Relaxed structures: Pb

The outermost plane of Pb on both faces of a (0001) film of Pb was replaced by Li, Na or In. The film has 4 atoms in its cell. They relaxed, at the in-plane lattice that an earlier step gave it.

A (0001) film of Pb, about 12 Å thick, relaxed in PBE (GPAW):
4
Lattice="3.5386 0 0 -1.7693 3.0645 0 0 0 21.7517" pbc="T T F"
Pb 0 2.043 6.523
Pb 1.769 1.021 9.294
Pb 0 2.043 12.458
Pb 1.769 1.021 15.228

A (0001) film of Pb, about 12 Å thick, relaxed in PW91 (VASP):
4
Lattice="3.5386 0 0 -1.7693 3.0645 0 0 0 21.7517" pbc="T T F"
Pb 0 2.043 6.51
Pb 1.769 1.021 9.296
Pb 0 2.043 12.456
Pb 1.769 1.021 15.241

A (0001) film of Pb, about 12 Å thick, relaxed in revPBE (SIESTA):
4
Lattice="3.5386 0 0 -1.7693 3.0645 0 0 0 21.7517" pbc="T T F"
Pb 0 2.043 6.416
Pb 1.769 1.021 9.266
Pb 0 2.043 12.485
Pb 1.769 1.021 15.335

A (0001) film of Pb, about 12 Å thick, with Li for the outermost Pb, relaxed in PBE (GPAW):
4
Lattice="3.5386 0 0 -1.7693 3.0645 0 0 0 21.7232" pbc="T T F"
Li 0 2.043 7.17
Pb 1.769 1.021 9.458
Pb 0 2.043 12.265
Li 1.769 1.021 14.553

A (0001) film of Pb, about 12 Å thick, with Li for the outermost Pb, relaxed in PW91 (VASP):
4
Lattice="3.5386 0 0 -1.7693 3.0645 0 0 0 21.7232" pbc="T T F"
Li 0 2.043 7.147
Pb 1.769 1.021 9.453
Pb 0 2.043 12.27
Li 1.769 1.021 14.576

A (0001) film of Pb, about 12 Å thick, with Li for the outermost Pb, relaxed in revPBE (SIESTA):
4
Lattice="3.5386 0 0 -1.7693 3.0645 0 0 0 21.7232" pbc="T T F"
Li 0 2.043 6.993
Pb 1.769 1.021 9.394
Pb 0 2.043 12.329
Li 1.769 1.021 14.73

A (0001) film of Pb, about 12 Å thick, with Na for the outermost Pb, relaxed in PBE (GPAW):
4
Lattice="3.5386 0 0 -1.7693 3.0645 0 0 0 21.7232" pbc="T T F"
Na 0 2.043 6.641
Pb 1.769 1.021 9.479
Pb 0 2.043 12.244
Na 1.769 1.021 15.083

A (0001) film of Pb, about 12 Å thick, with Na for the outermost Pb, relaxed in PW91 (VASP):
4
Lattice="3.5386 0 0 -1.7693 3.0645 0 0 0 21.7232" pbc="T T F"
Na 0 2.043 6.625
Pb 1.769 1.021 9.471
Pb 0 2.043 12.253
Na 1.769 1.021 15.098

A (0001) film of Pb, about 12 Å thick, with Na for the outermost Pb, relaxed in revPBE (SIESTA):
4
Lattice="3.5386 0 0 -1.7693 3.0645 0 0 0 21.7232" pbc="T T F"
Na 0 2.043 6.466
Pb 1.769 1.021 9.405
Pb 0 2.043 12.319
Na 1.769 1.021 15.257

A (0001) film of Pb, about 12 Å thick, with In for the outermost Pb, relaxed in PBE (GPAW):
4
Lattice="3.5386 0 0 -1.7693 3.0645 0 0 0 21.7232" pbc="T T F"
In 0 2.043 6.553
Pb 1.769 1.021 9.406
Pb 0 2.043 12.317
In 1.769 1.021 15.171

A (0001) film of Pb, about 12 Å thick, with In for the outermost Pb, relaxed in PW91 (VASP):
4
Lattice="3.5386 0 0 -1.7693 3.0645 0 0 0 21.7232" pbc="T T F"
In 0 2.043 6.538
Pb 1.769 1.021 9.406
Pb 0 2.043 12.317
In 1.769 1.021 15.185

A (0001) film of Pb, about 12 Å thick, with In for the outermost Pb, relaxed in revPBE (SIESTA):
4
Lattice="3.5386 0 0 -1.7693 3.0645 0 0 0 21.7232" pbc="T T F"
In 0 2.043 6.412
Pb 1.769 1.021 9.36
Pb 0 2.043 12.363
In 1.769 1.021 15.312
